Relaxed structures: CuGeSiP3

Films of CuGeSiP3 with (010) faces were cut to different thicknesses. Each has the bulk's composition, and bare surfaces. Indices refer to the conventional cell of the ordered crystal (Cm). The in-plane lattice was held at the bulk's, and all atoms relaxed.

The (010) surface of CuGeSiP3 (Cm), 3.7 Å film, relaxed in r2SCAN:
12
Lattice="11.1692 -0.0057 0 -0.0143 5.3169 0 0 0 14.8625" pbc="T T F"
P 11.109 1.521 6.055
P 3.814 1.434 6.454
P 7.423 1.509 6.458
Ge 1.784 2.325 7.097
Si 9.377 2.343 7.11
Cu 5.59 2.613 7.21
Cu -0.002 5.274 7.653
Si 3.786 5.004 7.753
Ge 7.362 4.981 7.765
P 9.392 4.089 8.408
P 1.832 4.17 8.405
P 5.518 4.182 8.808

The (010) surface of CuGeSiP3 (Cm), 3.7 Å film, relaxed in PBEsol:
12
Lattice="11.1452 0.0025 0 -0.0103 5.2912 0 0 0 14.8625" pbc="T T F"
P 11.081 1.523 6
P 3.834 1.438 6.448
P 7.388 1.519 6.48
Ge 1.779 2.293 7.088
Si 9.37 2.315 7.123
Cu 5.571 2.629 7.242
Cu -0.007 5.274 7.621
Si 3.792 4.96 7.739
Ge 7.346 4.939 7.774
P 9.402 4.085 8.415
P 1.81 4.163 8.382
P 5.504 4.167 8.862

The (010) surface of CuGeSiP3 (Cm), 5.6 Å film, relaxed in r2SCAN:
18
Lattice="11.1692 -0.0057 0 -0.0143 5.3169 0 0 0 16.7251" pbc="T T F"
P 11.138 1.372 6.133
P 7.541 1.265 6.342
P 3.73 1.282 6.41
Ge 1.808 2.418 6.937
Cu 5.649 2.376 6.856
Si 9.367 2.28 7.059
Ge 7.331 0.114 8.363
Si 3.776 0.168 8.363
Cu 11.105 0.525 8.363
P 5.471 4.004 8.363
P 9.415 4.135 8.363
P 1.733 4.304 8.363
Si 9.367 2.28 9.666
Ge 1.808 2.418 9.788
Cu 5.649 2.376 9.869
P 3.73 1.282 10.315
P 7.541 1.265 10.383
P 11.138 1.372 10.592

The (010) surface of CuGeSiP3 (Cm), 5.6 Å film, relaxed in PBEsol:
18
Lattice="11.1452 0.0025 0 -0.0103 5.2912 0 0 0 16.7251" pbc="T T F"
P 11.112 1.347 6.135
P 7.525 1.261 6.328
P 3.732 1.279 6.397
Cu 5.643 2.341 6.887
Ge 1.801 2.406 6.955
Si 9.349 2.28 7.069
Ge 7.308 0.132 8.363
Si 3.77 0.188 8.363
Cu 11.081 0.554 8.363
P 5.456 3.979 8.363
P 9.415 4.151 8.363
P 1.714 4.32 8.363
Si 9.349 2.28 9.656
Cu 5.643 2.341 9.838
Ge 1.801 2.406 9.77
P 3.732 1.279 10.328
P 7.525 1.261 10.397
P 11.112 1.347 10.59

The (010) surface of CuGeSiP3 (Cm), 7.5 Å film, relaxed in r2SCAN:
24
Lattice="11.1692 -0.0057 0 -0.0143 5.3169 0 0 0 18.5876" pbc="T T F"
P 11.143 1.406 6.042
P 3.731 1.228 6.317
P 7.555 1.275 6.332
Cu 5.62 2.341 6.903
Ge 1.84 2.36 6.903
Si 9.395 2.225 7.068
Si 3.774 0.087 8.222
Cu 11.107 0.297 8.169
Ge 7.371 0.051 8.263
P 5.498 4.013 8.361
P 9.375 4.029 8.445
P 1.789 4.176 8.372
P 3.798 1.374 10.143
P 11.089 1.352 10.226
P 7.381 1.515 10.215
Ge 1.78 2.712 10.324
Si 9.351 2.742 10.366
Cu 5.515 2.959 10.419
Si 3.803 4.886 11.52
Cu 0.028 5.002 11.685
Ge 7.418 5.015 11.685
P 1.963 3.937 12.255
P 9.308 3.884 12.271
P 5.551 4.068 12.545

The (010) surface of CuGeSiP3 (Cm), 7.5 Å film, relaxed in PBEsol:
24
Lattice="11.1452 0.0025 0 -0.0103 5.2912 0 0 0 18.5876" pbc="T T F"
P 11.117 1.397 6.025
P 3.734 1.233 6.307
P 7.546 1.281 6.34
Ge 1.826 2.334 6.938
Cu 5.615 2.302 6.937
Si 9.398 2.186 7.137
Si 3.767 0.103 8.222
Cu 11.076 0.334 8.154
Ge 7.344 0.062 8.276
P 5.48 3.978 8.375
P 1.767 4.185 8.377
P 9.376 4.038 8.458
P 3.808 1.391 10.13
P 11.058 1.334 10.212
P 7.345 1.541 10.21
Ge 1.766 2.707 10.311
Si 9.335 2.75 10.365
Cu 5.498 2.978 10.434
Si 3.82 4.83 11.45
Ge 7.394 4.981 11.649
Cu 0.037 4.946 11.651
P 1.968 3.926 12.248
P 9.301 3.88 12.281
P 5.539 4.041 12.562
